Relaxed structures: BaIn4Bi2

Films of BaIn4Bi2 were cut with (001) or (100) faces. Each has the bulk's composition, and bare surfaces. Indices refer to the conventional cell of the ordered crystal (P42/mnm). The in-plane lattice was held at the bulk's, and all atoms relaxed.

BaIn4Bi2 (P42/mnm), relaxed in PBEsol (Quantum ESPRESSO):
{"group": "P4_2/mnm", "cell": {"a": 9.193, "c": 5.211}, "sites": [["Ba", "2a", 0, 0, 0], ["Bi", "4f", 0.2061, 0.7939, 0.5], ["In", "8i", 0.0982, 0.362, 0.5]]}

The (001) surface of BaIn4Bi2 (P42/mnm), 8.0 Å film, relaxed in r2SCAN (VASP):
21
Lattice="9.3275 0 0 0 9.3275 0 0 0 18.3331" pbc="T T F"
In 3.242 0.894 6.407
In 0.894 3.242 6.407
In 8.433 6.085 6.407
In 6.085 8.433 6.407
Bi 7.287 2.04 6.752
Ba 4.664 4.664 6.785
Bi 2.04 7.287 6.752
Ba 0 0 9.167
In 5.517 1.253 9.167
Bi 2.715 2.715 9.167
In 8.074 3.81 9.167
In 1.253 5.517 9.167
Bi 6.613 6.613 9.167
In 3.81 8.074 9.167
Ba 4.664 4.664 11.548
Bi 7.287 2.04 11.581
Bi 2.04 7.287 11.581
In 3.242 0.894 11.926
In 0.894 3.242 11.926
In 8.433 6.085 11.926
In 6.085 8.433 11.926

The (001) surface of BaIn4Bi2 (P42/mnm), 8.0 Å film, relaxed in PBEsol (Quantum ESPRESSO):
21
Lattice="9.1928 0 0 0 9.1928 0 0 0 18.3331" pbc="T T F"
In 3.241 0.916 6.464
In 0.916 3.241 6.464
In 8.276 5.951 6.464
In 5.951 8.276 6.464
Bi 7.2 1.993 6.724
Bi 1.993 7.2 6.724
Ba 4.596 4.596 6.811
Ba 0 0 9.167
In 5.488 1.227 9.167
Bi 2.672 2.672 9.167
In 7.965 3.705 9.167
In 1.227 5.488 9.167
Bi 6.521 6.521 9.167
In 3.705 7.965 9.167
Ba 4.596 4.596 11.522
Bi 7.2 1.993 11.61
Bi 1.993 7.2 11.61
In 3.241 0.916 11.869
In 0.916 3.241 11.869
In 8.276 5.951 11.869
In 5.951 8.276 11.869

The (100) surface of BaIn4Bi2 (P42/mnm), 9.1 Å film, relaxed in r2SCAN (VASP):
14
Lattice="9.3275 0 0 0 5.2601 0 0 0 21.2792" pbc="T T F"
In 8.637 2.63 6.231
Bi 6.77 0 6.789
In 0.864 0 7.165
Ba 4.946 2.63 8.548
In 0.752 2.63 9.325
In 7.873 0 9.495
Bi 2.804 0 10.135
Bi 7.468 2.63 11.144
In 3.209 2.63 11.785
In 5.416 0 11.954
Ba 0.283 0 12.732
In 5.528 2.63 14.114
Bi 2.106 2.63 14.49
In 3.973 0 15.048

The (100) surface of BaIn4Bi2 (P42/mnm), 9.1 Å film, relaxed in PBEsol (Quantum ESPRESSO):
14
Lattice="9.1928 0 0 0 5.2112 0 0 0 21.2792" pbc="T T F"
In 8.482 2.606 6.464
Bi 6.662 0 6.833
In 0.898 0 7.149
Ba 4.871 2.606 8.586
In 0.738 2.606 9.418
In 7.821 0 9.516
Bi 2.703 0 10.07
Bi 7.3 2.606 11.209
In 3.224 2.606 11.763
In 5.335 0 11.862
Ba 0.275 0 12.694
In 5.495 2.606 14.13
Bi 2.065 2.606 14.446
In 3.885 0 14.816
